Magnetic moments of SrNi5In (Pnma)

The starting structure is that of EuAg5In (Pnma), with Ag replaced by Ni, and Eu replaced by Sr.

Method
VASP relaxed the atoms and the lattice in PBE, with PBE PAW potentials (Ni_pv, Sr_sv, In_d), a 520 eV cutoff, Gaussian smearing of 0.1 eV and 3×6×3 k-points along the computed cell's own vectors. The spins are collinear and spin–orbit coupling is left out, so no moment has an orbital part. An atom's moment is the part within a sphere round it, so the atoms' moments needn't add up to the cell's. In a test, a search of spin orders like the one below ended with antiparallel spins for three in four known antiferromagnets, and with parallel ones for seven in eight ferromagnets.

Computing times, on virtual CPUs of a shared Intel Xeon server
Method | k-points | Work | Runs | Total CPU time
PBE (VASP) | 3×6×3 | 1 cell of 28 atoms, relaxed | 5 | 14 h
A total includes any relaxation, mostly from another method's geometry, and further runs for band edges, spin states, other properties or references, whose cells and meshes can differ.

The PBE formation energy is against the pure elements, each relaxed by the same method, and has no fitted corrections. In a test on known compounds, such values lay typically 0.05 eV per atom from measured enthalpies, and over 0.18 in one case of ten. It doesn't show whether the crystal is stable against other compounds.

Results
Property | Method and value
Net spin moment of the 28-atom cell | PBE gives 4.77 μB
Formation energy | PBE gives −0.083 eV/atom
Volume | PBE gives 15.20 Å³ per atom

In PBE the state given has parallel spins, and no gap or one of under 0.1 eV. Its spins started with sizes of 1.5 μB on Ni. The crystal was first relaxed from a start with parallel spins, and two other patterns of signs were then tried at that geometry. The first state is the one given. The nearest other had antiparallel spins that cancel, and lay 2 meV per atom of Ni above it. So small a difference leaves the true order open. The relaxation kept the symmetry of the atoms and their starting spins. Any distortions of under 0.02 Å were then averaged out.

Structure
The crystal is orthorhombic, Pnma (No. 62), with a = 8.269 Å, b = 4.930 Å, c = 10.437 Å. These and the sites are of the conventional cell, and the computed one has 28 atoms.

Element | Site | Position | Spin moment in PBE (μB)
Ni | 4c | 0.0768, 1/4, 0.0148 | 0.26
Ni | 4c | 0.1885, 1/4, 0.2411 | 0.36
Ni | 8d | 0.4349, 0.0011, 0.3128 | 0.28
Ni | 4c | 0.4543, 1/4, 0.1135 | 0.14
Sr | 4c | 0.2429, 1/4, 0.5605 | −0.01
In | 4c | 0.1409, 3/4, 0.3634 | −0.01